Relaxed structures: RhAl

In RhAl, one Rh atom in 32 was replaced by Li, Zn or Ge. All runs used one cell of 64 atoms, in which the atoms and the lattice relaxed.

RhAl (Pm-3m), relaxed in r2SCAN+rVV10+SOC:
{"group": "Pm-3m", "cell": {"a": 2.971}, "sites": [["Al", "1b", 0.5, 0.5, 0.5], ["Rh", "1a", 0, 0, 0]]}

Li substituting for Rh in RhAl (Pm-3m), 1 in 32, relaxed in r2SCAN:
{"group": "Im-3m", "cell": {"a": 11.911}, "sites": [["Al", "16f", 0.1243, 0.1243, 0.1243], ["Al", "48k", 0.1246, 0.1246, 0.3748], ["Li", "2a", 0, 0, 0], ["Rh", "6b", 0, 0, 0.5], ["Rh", "8c", 0.25, 0.25, 0.25], ["Rh", "12d", 0, 0.25, 0.5], ["Rh", "12e", 0, 0, 0.2502], ["Rh", "24h", 0, 0.2503, 0.2503]]}

Li substituting for Rh in RhAl (Pm-3m), 1 in 32, relaxed in PBEsol:
{"group": "Im-3m", "cell": {"a": 11.888}, "sites": [["Al", "16f", 0.1243, 0.1243, 0.1243], ["Al", "48k", 0.1247, 0.1247, 0.3749], ["Li", "2a", 0, 0, 0], ["Rh", "6b", 0, 0, 0.5], ["Rh", "8c", 0.25, 0.25, 0.25], ["Rh", "12d", 0, 0.25, 0.5], ["Rh", "12e", 0, 0, 0.2503], ["Rh", "24h", 0, 0.2503, 0.2503]]}

Li substituting for Rh in RhAl (Pm-3m), 1 in 32, relaxed in r2SCAN+rVV10+SOC:
{"group": "Im-3m", "cell": {"a": 11.885}, "sites": [["Al", "16f", 0.1242, 0.1242, 0.1242], ["Al", "48k", 0.1247, 0.1247, 0.3749], ["Li", "2a", 0, 0, 0], ["Rh", "6b", 0, 0, 0.5], ["Rh", "8c", 0.25, 0.25, 0.25], ["Rh", "12d", 0, 0.25, 0.5], ["Rh", "12e", 0, 0, 0.2504], ["Rh", "24h", 0, 0.2503, 0.2503]]}

Li substituting for Rh in RhAl (Pm-3m), 1 in 32, relaxed in HSE06:
{"group": "Im-3m", "cell": {"a": 11.873}, "sites": [["Al", "16f", 0.1241, 0.1241, 0.1241], ["Al", "48k", 0.1246, 0.1246, 0.3748], ["Li", "2a", 0, 0, 0], ["Rh", "6b", 0, 0, 0.5], ["Rh", "8c", 0.25, 0.25, 0.25], ["Rh", "12d", 0, 0.25, 0.5], ["Rh", "12e", 0, 0, 0.2509], ["Rh", "24h", 0, 0.2503, 0.2503]]}

Zn substituting for Rh in RhAl (Pm-3m), 1 in 32, relaxed in r2SCAN:
{"group": "Im-3m", "cell": {"a": 11.921}, "sites": [["Al", "16f", 0.1262, 0.1262, 0.1262], ["Al", "48k", 0.1246, 0.1246, 0.375], ["Rh", "6b", 0, 0, 0.5], ["Rh", "8c", 0.25, 0.25, 0.25], ["Rh", "12d", 0, 0.25, 0.5], ["Rh", "12e", 0, 0, 0.2491], ["Rh", "24h", 0, 0.2501, 0.2501], ["Zn", "2a", 0, 0, 0]]}

Zn substituting for Rh in RhAl (Pm-3m), 1 in 32, relaxed in PBEsol:
{"group": "Im-3m", "cell": {"a": 11.899}, "sites": [["Al", "16f", 0.1261, 0.1261, 0.1261], ["Al", "48k", 0.1247, 0.1247, 0.3751], ["Rh", "6b", 0, 0, 0.5], ["Rh", "8c", 0.25, 0.25, 0.25], ["Rh", "12d", 0, 0.25, 0.5], ["Rh", "12e", 0, 0, 0.2491], ["Rh", "24h", 0, 0.2501, 0.2501], ["Zn", "2a", 0, 0, 0]]}

Zn substituting for Rh in RhAl (Pm-3m), 1 in 32, relaxed in r2SCAN+rVV10+SOC:
{"group": "Im-3m", "cell": {"a": 11.895}, "sites": [["Al", "16f", 0.1261, 0.1261, 0.1261], ["Al", "48k", 0.1247, 0.1247, 0.375], ["Rh", "6b", 0, 0, 0.5], ["Rh", "8c", 0.25, 0.25, 0.25], ["Rh", "12d", 0, 0.25, 0.5], ["Rh", "12e", 0, 0, 0.2492], ["Rh", "24h", 0, 0.2501, 0.2501], ["Zn", "2a", 0, 0, 0]]}

Zn substituting for Rh in RhAl (Pm-3m), 1 in 32, relaxed in HSE06:
{"group": "Im-3m", "cell": {"a": 11.887}, "sites": [["Al", "16f", 0.1264, 0.1264, 0.1264], ["Al", "48k", 0.1246, 0.1246, 0.3751], ["Rh", "6b", 0, 0, 0.5], ["Rh", "8c", 0.25, 0.25, 0.25], ["Rh", "12d", 0, 0.25, 0.5], ["Rh", "12e", 0, 0, 0.2496], ["Rh", "24h", 0, 0.2502, 0.2502], ["Zn", "2a", 0, 0, 0]]}

Ge substituting for Rh in RhAl (Pm-3m), 1 in 32, relaxed in r2SCAN:
{"group": "Im-3m", "cell": {"a": 11.938}, "sites": [["Al", "16f", 0.1272, 0.1272, 0.1272], ["Al", "48k", 0.1245, 0.1245, 0.3752], ["Ge", "2a", 0, 0, 0], ["Rh", "6b", 0, 0, 0.5], ["Rh", "8c", 0.25, 0.25, 0.25], ["Rh", "12d", 0, 0.25, 0.5], ["Rh", "12e", 0, 0, 0.2513], ["Rh", "24h", 0, 0.2505, 0.2505]]}

Ge substituting for Rh in RhAl (Pm-3m), 1 in 32, relaxed in PBEsol:
{"group": "Im-3m", "cell": {"a": 11.916}, "sites": [["Al", "16f", 0.1273, 0.1273, 0.1273], ["Al", "48k", 0.1245, 0.1245, 0.3752], ["Ge", "2a", 0, 0, 0], ["Rh", "6b", 0, 0, 0.5], ["Rh", "8c", 0.25, 0.25, 0.25], ["Rh", "12d", 0, 0.25, 0.5], ["Rh", "12e", 0, 0, 0.2512], ["Rh", "24h", 0, 0.2506, 0.2506]]}

Ge substituting for Rh in RhAl (Pm-3m), 1 in 32, relaxed in r2SCAN+rVV10+SOC:
{"group": "Im-3m", "cell": {"a": 11.912}, "sites": [["Al", "16f", 0.1272, 0.1272, 0.1272], ["Al", "48k", 0.1245, 0.1245, 0.3752], ["Ge", "2a", 0, 0, 0], ["Rh", "6b", 0, 0, 0.5], ["Rh", "8c", 0.25, 0.25, 0.25], ["Rh", "12d", 0, 0.25, 0.5], ["Rh", "12e", 0, 0, 0.2512], ["Rh", "24h", 0, 0.2505, 0.2505]]}

Ge substituting for Rh in RhAl (Pm-3m), 1 in 32, relaxed in HSE06:
{"group": "Im-3m", "cell": {"a": 11.904}, "sites": [["Al", "16f", 0.1274, 0.1274, 0.1274], ["Al", "48k", 0.1244, 0.1244, 0.3752], ["Ge", "2a", 0, 0, 0], ["Rh", "6b", 0, 0, 0.5], ["Rh", "8c", 0.25, 0.25, 0.25], ["Rh", "12d", 0, 0.25, 0.5], ["Rh", "12e", 0, 0, 0.252], ["Rh", "24h", 0, 0.2507, 0.2507]]}
